Relaxed structures: Ga6N3As2Sb

In Ga6N3As2Sb, every Ga atom was replaced by B, Al or In. Each began in the structure of Ga6N3As2Sb, and the atoms and the lattice relaxed within its symmetry.

Ga6N3As2Sb (Cm), relaxed in PBEsol (VASP):
{"group": "Cm", "cell": {"a": 12.046, "b": 3.598, "c": 10.428, "beta": 114.67}, "sites": [["As", "2a", 0.008, 0.5, 0.1169], ["As", "2a", 0.4979, 0, 0.6419], ["Ga", "2a", 0.0039, 0, 0.9562], ["Ga", "2a", 0.0239, 0, 0.5115], ["Ga", "2a", 0.1651, 0.5, 0.387], ["Ga", "2a", 0.1874, 0.5, 0.8461], ["Ga", "2a", 0.3042, 0, 0.1046], ["Ga", "2a", 0.314, 0, 0.6846], ["N", "2a", 0.163, 0, 0.9288], ["N", "2a", 0.1758, 0, 0.4917], ["N", "2a", 0.3293, 0.5, 0.7928], ["Sb", "2a", 0.3275, 0.5, 0.2878]]}

B6N3As2Sb (Cm), unstable to distortion according to a learned potential, relaxed in PBEsol (VASP):
{"group": "Cm", "cell": {"a": 10.045, "b": 3.024, "c": 8.736, "beta": 114.7}, "sites": [["As", "2a", 0.0013, 0.5, 0.639], ["As", "2a", 0.0015, 0.5, 0.1118], ["B", "2a", 0.0065, 0, 0.9566], ["B", "2a", 0.0305, 0, 0.5128], ["B", "2a", 0.1662, 0.5, 0.3918], ["B", "2a", 0.1888, 0.5, 0.8465], ["B", "2a", 0.296, 0, 0.0993], ["B", "2a", 0.3132, 0, 0.68], ["N", "2a", 0.1632, 0, 0.933], ["N", "2a", 0.176, 0, 0.4969], ["N", "2a", 0.3278, 0.5, 0.7941], ["Sb", "2a", 0.3291, 0.5, 0.2882]]}

Al6N3As2Sb (Cm), relaxed in PBEsol (VASP):
{"group": "Cm", "cell": {"a": 11.943, "b": 3.521, "c": 10.218, "beta": 114.27}, "sites": [["Al", "2a", 0.1919, 0.5, 0.3147], ["Al", "2a", 0.1941, 0.5, 0.8986], ["Al", "2a", 0.3081, 0, 0.1481], ["Al", "2a", 0.3404, 0, 0.6102], ["Al", "2a", 0.4722, 0.5, 0.4832], ["Al", "2a", 0.4963, 0.5, 0.0593], ["As", "2a", 0.0034, 0.5, 0.3495], ["As", "2a", 0.4893, 0, 0.8886], ["N", "2a", 0.1752, 0, 0.2122], ["N", "2a", 0.3248, 0.5, 0.5065], ["N", "2a", 0.332, 0.5, 0.0722], ["Sb", "2a", 0.1722, 0, 0.707]]}

In6N3As2Sb (Cm), relaxed in PBEsol (VASP):
{"group": "Cm", "cell": {"a": 13.135, "b": 3.884, "c": 11.327, "beta": 114.92}, "sites": [["As", "2a", 0.0017, 0.5, 0.3532], ["As", "2a", 0.49, 0, 0.8835], ["In", "2a", 0.1873, 0.5, 0.3183], ["In", "2a", 0.1891, 0.5, 0.8884], ["In", "2a", 0.3107, 0, 0.1521], ["In", "2a", 0.3396, 0, 0.6207], ["In", "2a", 0.4801, 0.5, 0.4873], ["In", "2a", 0.4953, 0.5, 0.0447], ["N", "2a", 0.1696, 0, 0.2089], ["N", "2a", 0.3277, 0.5, 0.5144], ["N", "2a", 0.3349, 0.5, 0.0687], ["Sb", "2a", 0.1739, 0, 0.7099]]}

Al6N3As2Sb (Cm), held on the lattice of Ga6N3As2Sb, relaxed in r2SCAN (VASP):
{"group": "Cm", "cell": {"a": 12.085, "b": 3.615, "c": 10.432, "beta": 114.58}, "sites": [["Al", "2a", 0.1888, 0.5, 0.3151], ["Al", "2a", 0.1976, 0.5, 0.8981], ["Al", "2a", 0.3093, 0, 0.1503], ["Al", "2a", 0.3361, 0, 0.6079], ["Al", "2a", 0.4713, 0.5, 0.4839], ["Al", "2a", 0.4974, 0.5, 0.0538], ["As", "2a", 0.0013, 0.5, 0.354], ["As", "2a", 0.4943, 0, 0.8911], ["N", "2a", 0.1743, 0, 0.2113], ["N", "2a", 0.3241, 0.5, 0.5047], ["N", "2a", 0.3337, 0.5, 0.0709], ["Sb", "2a", 0.1719, 0, 0.7089]]}

Al6N3As2Sb (Cm), held on the lattice of Ga6N3As2Sb, relaxed in PBEsol (VASP):
{"group": "Cm", "cell": {"a": 12.045, "b": 3.598, "c": 10.428, "beta": 114.67}, "sites": [["Al", "2a", 0.0029, 0, 0.9435], ["Al", "2a", 0.0282, 0, 0.5163], ["Al", "2a", 0.1629, 0.5, 0.3929], ["Al", "2a", 0.1915, 0.5, 0.8508], ["Al", "2a", 0.3032, 0, 0.1012], ["Al", "2a", 0.3099, 0, 0.6859], ["As", "2a", 0.0083, 0.5, 0.1101], ["As", "2a", 0.4976, 0, 0.6472], ["N", "2a", 0.1664, 0, 0.9274], ["N", "2a", 0.1761, 0, 0.4952], ["N", "2a", 0.3256, 0.5, 0.7884], ["Sb", "2a", 0.3275, 0.5, 0.291]]}
